Crystal record: Sc2MnCo3 (Cmmm)

This crystal was derived from Sc2MnRh3 (Cmmm) by replacing Rh by Co.

Method
The geometry is from PBEsol (VASP, 500 eV cutoff) under symmetry constraints. Values from the machine-learned potential PET-OMat-S follow a separate relaxation.

Computing times, on virtual CPUs of a shared Intel Xeon server
Method | k-points | One run
PBEsol (VASP) | 10×10×13 | not given
r2SCAN (VASP) | 10×10×13 | not given
PET-OMat-S | n/a | under 1 s on 1 CPU
PBEsol+DMFT (w2dynamics) | 12×8×8 | 15 min on 8 CPUs
One run is the wall time to compute the 6-atom cell from scratch, at fixed geometry with those k-points, plus any analysis of its bands, orbitals and charges, which differs between methods. DMFT's k-points and times are for primitive cells, which can have fewer atoms, and one run covers its bands and all the iterations of its loop.

The formation energy's elemental references include antiferromagnetic fcc Mn. The density of states is a broadened average over interpolated bands, and can be 20% or more from the value at the Fermi level itself. The spins were started parallel, and another order may lie lower.

Structure
The crystal is orthorhombic (Cmmm). Its primitive cell in extended XYZ format, in Å:
6
Lattice="2.0809 -6.3129 0 2.0809 6.3129 0 0 0 3.0428" pbc="T T T"
Sc 2.081 -2.041 0
Sc 2.081 2.041 0
Mn 0 0 0
Co 2.081 0 1.521
Co 2.081 -4.331 1.521
Co 2.081 4.331 1.521

Properties
Formation energy (eV/atom): PBEsol gives −0.204, PET-OMat-S gives −0.223
Spin moment per atom (μB): PBEsol gives 0.75
Volume per atom (Å³): PBEsol gives 13.32, PET-OMat-S gives 13.98
Bulk modulus (GPa): PET-OMat-S gives 123
Density of states at E_F (states/eV per atom): PBEsol gives 0.46

It has no band gap in PBEsol, and the states at the Fermi level are mainly Co d and Mn d. Dynamical mean-field theory (PBEsol+DMFT in w2dynamics; U = 7.3 eV and J = 0.88 eV on Co d; U = 6 eV and J = 0.76 eV on Mn d) describes the paramagnet at 600 K. Such results depend on U and J. The paramagnet is a metal whose carriers scatter off the localised d electrons of Mn, so no mass enhancement is given. It has unscreened d moments of up to 3.4 μB.

Stability
At 0 K, PET-OMat-S finds no imaginary vibration in a supercell of 12 atoms.